Relaxed structures: Fe3O4

In Fe3O4, every Fe atom was replaced by Mn, Co, Ga or Ru. Each began in the structure of Fe3O4, and the atoms and the lattice relaxed within its symmetry.

Fe3O4 (Fd-3m), spin-polarized, relaxed in PBEsol (VASP):
{"group": "Fd-3m", "origin": 2, "cell": {"a": 8.266}, "sites": [["Fe", "8a", 0.125, 0.125, 0.125], ["Fe", "16d", 0, 0, 0.5], ["O", "32e", 0.0046, 0.0046, 0.7454]]}

Mn3O4 (Fd-3m), spin-polarized, unstable to distortion according to a learned potential, relaxed in PBEsol (VASP):
{"group": "Fd-3m", "origin": 2, "cell": {"a": 8.372}, "sites": [["Mn", "8a", 0.125, 0.125, 0.125], ["Mn", "16d", 0, 0, 0.5], ["O", "32e", 0.0117, 0.0117, 0.7383]]}

Ga3O4 (Fd-3m), unstable to distortion according to a learned potential, relaxed in PBEsol (VASP):
{"group": "Fd-3m", "origin": 2, "cell": {"a": 8.511}, "sites": [["Ga", "8a", 0.125, 0.125, 0.125], ["Ga", "16d", 0, 0, 0.5], ["O", "32e", 0.0122, 0.0122, 0.7378]]}

Ru3O4 (Fd-3m), spin-polarized, unstable to distortion according to a learned potential, relaxed in PBEsol (VASP):
{"group": "Fd-3m", "origin": 2, "cell": {"a": 8.537}, "sites": [["O", "32e", 0.0099, 0.0099, 0.7401], ["Ru", "8a", 0.125, 0.125, 0.125], ["Ru", "16d", 0, 0, 0.5]]}

Ru3O4 (Fd-3m), held on the lattice of Fe3O4, spin-polarized, relaxed in PBEsol (VASP):
{"group": "Fd-3m", "origin": 2, "cell": {"a": 8.267}, "sites": [["O", "32e", 0.0088, 0.0088, 0.7412], ["Ru", "8a", 0.125, 0.125, 0.125], ["Ru", "16d", 0, 0, 0.5]]}
